Relaxed structures: MgTi4N5

Films of MgTi4N5 with (001) faces were cut to different thicknesses. Each has the bulk's composition, and bare surfaces. Indices refer to the conventional cell of the ordered crystal (Immm). On the cubic axes of the simpler crystal in which Mg and Ti aren't told apart, (001) is of the type {110}. The in-plane lattice was held at the bulk's, and all atoms relaxed.

MgTi4N5 (Immm), relaxed in r2SCAN+rVV10:
{"group": "Immm", "cell": {"a": 2.995, "b": 4.218, "c": 14.986}, "sites": [["Mg", "2a", 0, 0, 0], ["N", "2d", 0, 0.5, 0], ["N", "4j", 0, 0.5, 0.1992], ["N", "4j", 0, 0.5, 0.3965], ["Ti", "4i", 0, 0, 0.2014], ["Ti", "4i", 0, 0, 0.4005]]}

The (001) surface of MgTi4N5 (Immm), 7.5 Å film, relaxed in r2SCAN:
10
Lattice="3.0005 0 0 0 4.2251 0 0 0 19.0225" pbc="T T F"
N 1.5 0 6.552
Ti 1.5 2.113 6.646
Ti 0 0 7.939
N 0 2.113 7.914
N 1.5 0 9.511
Mg 1.5 2.113 9.511
Ti 0 0 11.083
N 0 2.113 11.108
Ti 1.5 2.113 12.377
N 1.5 0 12.471

The (001) surface of MgTi4N5 (Immm), 7.5 Å film, relaxed in PBEsol:
10
Lattice="2.9831 0 0 0 4.2024 0 0 0 19.0225" pbc="T T F"
N 1.492 0 6.553
Ti 1.492 2.101 6.658
N 0 2.101 7.926
Ti 0 0 7.956
N 1.492 0 9.511
Mg 1.492 2.101 9.511
Ti 0 0 11.067
N 0 2.101 11.097
Ti 1.492 2.101 12.364
N 1.492 0 12.469

The (001) surface of MgTi4N5 (Immm), 7.5 Å film, relaxed in r2SCAN+rVV10:
10
Lattice="2.9954 0 0 0 4.2181 0 0 0 19.0225" pbc="T T F"
N 1.498 0 6.553
Ti 1.498 2.109 6.647
Ti 0 0 7.945
N 0 2.109 7.92
N 1.498 0 9.511
Mg 1.498 2.109 9.511
Ti 0 0 11.078
N 0 2.109 11.103
Ti 1.498 2.109 12.375
N 1.498 0 12.469

The (001) surface of MgTi4N5 (Immm), 14.9 Å film, relaxed in r2SCAN:
20
Lattice="3.0005 0 0 0 4.2251 0 0 0 26.4894" pbc="T T F"
N 1.5 0 6.53
Ti 1.5 2.113 6.642
Ti 0 0 7.906
N 0 2.113 7.895
N 1.5 0 9.494
Mg 1.5 2.113 9.534
Ti 0 0 10.971
N 0 2.113 11.049
N 1.5 0 12.48
Ti 1.5 2.113 12.531
Ti 0 0 13.958
N 0 2.113 14.009
N 1.5 0 15.441
Ti 1.5 2.113 15.518
Mg 0 0 16.955
N 0 2.113 16.995
N 1.5 0 18.594
Ti 1.5 2.113 18.584
Ti 0 0 19.847
N 0 2.113 19.959

The (001) surface of MgTi4N5 (Immm), 14.9 Å film, relaxed in PBEsol:
20
Lattice="2.9831 0 0 0 4.2024 0 0 0 26.4894" pbc="T T F"
N 1.492 0 6.554
Ti 1.492 2.101 6.675
Ti 0 0 7.942
N 0 2.101 7.927
N 1.492 0 9.512
Mg 1.492 2.101 9.551
Ti 0 0 10.987
N 0 2.101 11.064
N 1.492 0 12.485
Ti 1.492 2.101 12.536
Ti 0 0 13.953
N 0 2.101 14.005
N 1.492 0 15.425
Ti 1.492 2.101 15.502
Mg 0 0 16.938
N 0 2.101 16.978
Ti 1.492 2.101 18.547
N 1.492 0 18.562
Ti 0 0 19.814
N 0 2.101 19.936

The (001) surface of MgTi4N5 (Immm), 14.9 Å film, relaxed in r2SCAN+rVV10:
20
Lattice="2.9954 0 0 0 4.2181 0 0 0 26.4894" pbc="T T F"
N 1.498 0 6.539
Ti 1.498 2.109 6.65
Ti 0 0 7.919
N 0 2.109 7.907
N 1.498 0 9.5
Mg 1.498 2.109 9.539
Ti 0 0 10.976
N 0 2.109 11.051
N 1.498 0 12.482
Ti 1.498 2.109 12.532
Ti 0 0 13.957
N 0 2.109 14.008
N 1.498 0 15.439
Ti 1.498 2.109 15.514
Mg 0 0 16.95
N 0 2.109 16.99
N 1.498 0 18.583
Ti 1.498 2.109 18.571
Ti 0 0 19.84
N 0 2.109 19.95

The (001) surface of MgTi4N5 (Immm), 22.4 Å film, relaxed in r2SCAN:
30
Lattice="3.0005 0 0 0 4.2251 0 0 0 33.9563" pbc="T T F"
N 1.5 0 6.512
Ti 1.5 2.113 6.623
Ti 0 0 7.881
N 0 2.113 7.876
N 1.5 0 9.477
Mg 1.5 2.113 9.513
Ti 0 0 10.949
N 0 2.113 11.03
N 1.5 0 12.46
Ti 1.5 2.113 12.51
Ti 0 0 13.951
N 0 2.113 13.987
N 1.5 0 15.423
Ti 1.5 2.113 15.483
Mg 0 0 16.978
N 0 2.113 16.978
N 1.5 0 18.533
Ti 1.5 2.113 18.474
Ti 0 0 20.005
N 0 2.113 19.969
Ti 1.5 2.113 21.446
N 1.5 0 21.496
N 0 2.113 22.927
Ti 0 0 23.007
Mg 1.5 2.113 24.443
N 1.5 0 24.479
Ti 0 0 26.075
N 0 2.113 26.08
Ti 1.5 2.113 27.333
N 1.5 0 27.444

The (001) surface of MgTi4N5 (Immm), 22.4 Å film, relaxed in PBEsol:
30
Lattice="2.9831 0 0 0 4.2024 0 0 0 33.9563" pbc="T T F"
N 1.492 0 6.556
Ti 1.492 2.101 6.677
Ti 0 0 7.94
N 0 2.101 7.929
N 1.492 0 9.515
Mg 1.492 2.101 9.551
Ti 0 0 10.985
N 0 2.101 11.065
N 1.492 0 12.485
Ti 1.492 2.101 12.536
Ti 0 0 13.966
N 0 2.101 14.003
N 1.492 0 15.429
Ti 1.492 2.101 15.485
Mg 0 0 16.978
N 0 2.101 16.978
N 1.492 0 18.527
Ti 1.492 2.101 18.471
Ti 0 0 19.99
N 0 2.101 19.953
Ti 1.492 2.101 21.42
N 1.492 0 21.471
N 0 2.101 22.891
Ti 0 0 22.972
N 1.492 0 24.442
Mg 1.492 2.101 24.405
Ti 0 0 26.017
N 0 2.101 26.027
Ti 1.492 2.101 27.279
N 1.492 0 27.4

The (001) surface of MgTi4N5 (Immm), 22.4 Å film, relaxed in r2SCAN+rVV10:
30
Lattice="2.9954 0 0 0 4.2181 0 0 0 33.9563" pbc="T T F"
N 1.498 0 6.528
Ti 1.498 2.109 6.638
Ti 0 0 7.902
N 0 2.109 7.895
N 1.498 0 9.49
Mg 1.498 2.109 9.525
Ti 0 0 10.96
N 0 2.109 11.039
N 1.498 0 12.468
Ti 1.498 2.109 12.518
Ti 0 0 13.957
N 0 2.109 13.993
N 1.498 0 15.428
Ti 1.498 2.109 15.485
Mg 0 0 16.978
N 0 2.109 16.978
N 1.498 0 18.528
Ti 1.498 2.109 18.471
Ti 0 0 19.999
N 0 2.109 19.963
Ti 1.498 2.109 21.438
N 1.498 0 21.488
N 0 2.109 22.917
Ti 0 0 22.996
Mg 1.498 2.109 24.431
N 1.498 0 24.466
Ti 0 0 26.055
N 0 2.109 26.061
Ti 1.498 2.109 27.318
N 1.498 0 27.428
